Computed properties of Ag3C3N3TeS2 (Cm)

This crystal was modelled from CuCNS (R3m) by replacing Cu by Ag, then replacing 33.3% of the S by Te in an ordered pattern.

How was it computed?
The geometry is from HSE06 (our DFT code, 420 eV cutoff) under symmetry constraints. Values from r2SCAN (our DFT code) and the machine-learned potential PET-MAD-S 1.6 follow a separate relaxation.

Computing times, on virtual CPUs of a shared AMD EPYC server
Method | k-points | One run
HSE06 (our DFT code) | 3×3×3 | 77 s on 2 CPUs
r2SCAN (our DFT code) | 5×5×5 | 2.7 min on 1 CPU
LAK (VASP) | 5×5×5 | not given
MVS (VASP) | 5×5×5 | not given
DD-r2SCANH (VASP) | 3×3×3 | not given
PET-MAD-S 1.6 | n/a | under 1 s on 1 CPU
One run is the wall time to compute the 12-atom cell from scratch, at fixed geometry with those k-points, plus any analysis of its bands, orbitals and charges, which differs between methods. One run of DD-r2SCANH (VASP) leaves out the run for its permittivity. Semilocal runs correct the energies, forces and stresses of HSE06 (our DFT code) for a coarse k-mesh, and a single run's time leaves them out.

Spin-orbit coupling is left out of the properties listed below, though the crystal holds Te. The formation energy's elemental references include diamond-cubic C and the S8 molecule. The HSE06 k-mesh is coarse, which can put its gap about 0.05 eV off.

Where are the atoms?
{"space_group": "Cm (No. 8)", "abc_angstrom": [7.76, 13.515, 6.417], "angles": [90, 113.73, 90], "sites": [["C", "2a", 0.5001, 0, 0.4571], ["C", "4b", 0.4691, 0.3241, 0.4283], ["N", "2a", 0.5814, 0, 0.652], ["N", "4b", 0.0291, 0.1816, 0.6247], ["Te", "2a", 0.3674, 0, 0.1116], ["S", "4b", 0.3807, 0.3318, 0.1461], ["Ag", "4b", 0.1594, 0.1762, 0.0074], ["Ag", "2a", 0.6975, 0, 0.0357]]}

What is known of its stability?
At 0 K, HSE06 finds no imaginary vibration at the zone centre. In HSE06 it is unstable against its elements.

What does the calculation predict?
Property | HSE06 | r2SCAN | PET-MAD-S 1.6
Band gap (eV) | 3.17 | 2.47 | n/a
Formation energy (eV/atom) | 0.250 | 0.258 | 0.242
Volume per atom (Å³) | 25.67 | 24.73 | 24.97
Bulk modulus (GPa) | n/a | n/a | 24

In HSE06 the gap is indirect. The hybrid DD-r2SCANH in the program VASP disagrees on the band gap, giving 4.34 eV. Local-orbital LDA in the program CP2K disagrees on the volume per atom, giving 22.64 Å³.